Computed properties of Mg3LiCu2 (P4/mmm)

This crystal was modelled from Mg3AuAg2 (P4/mmm) by replacing Au by Li, then replacing Ag by Cu.

VASP relaxed the cell in r2SCAN, with PBE PAW potentials (Li_sv, Mg, Cu), a 520 eV cutoff, Gaussian smearing of 0.1 eV. A copy was also relaxed with the machine-learned potential PET-OMat-S.

Computing times, on virtual CPUs of a shared AMD EPYC server
Method | k-points | One run
r2SCAN (VASP) | 11×11×4 | not given
r2SCAN (GPAW) | 11×11×4 | 4.1 min on 4 CPUs
r2SCAN+D3(BJ) (GPAW) | 11×11×4 | 7.8 min on 2 CPUs
OFR2 (VASP) | 11×11×4 | not given
HSE06 (VASP) | 10×10×4 | not given
MN12-SX (VASP) | 10×10×4 | not given
PET-OMat-S | n/a | under 1 s on 1 CPU
One run is the wall time to compute the 6-atom cell from scratch, at fixed geometry with those k-points, plus any analysis of its bands, orbitals and charges, which differs between methods. HSE06 (VASP) takes its exact exchange from every second k-point along each axis. MN12-SX (VASP) takes its exact exchange from every second k-point along each axis.

The density of states is a broadened average over interpolated bands, and can be 20% or more from the value at the Fermi level itself.

The crystal is tetragonal (P4/mmm). Its primitive cell in extended XYZ format, in Å:
6
Lattice="3.1449 0 0 0 3.1449 0 0 0 10.1048" pbc="T T T"
Mg 0 0 0
Mg 0 0 3.084
Mg 0 0 7.021
Cu 1.572 1.572 1.548
Cu 1.572 1.572 8.557
Li 1.572 1.572 5.052

At 0 K, PET-OMat-S finds no imaginary vibration in a supercell of 24 atoms.

Property | Method and value
Formation energy (eV/atom) | r2SCAN gives −0.069, PET-OMat-S gives −0.087
Volume per atom (Å³) | r2SCAN gives 16.66, PET-OMat-S gives 16.82
Bulk modulus (GPa) | PET-OMat-S gives 43
Density of states at E_F (states/eV per atom) | r2SCAN gives 0.33

It has no band gap in r2SCAN. It has none in HSE06 or MN12-SX either.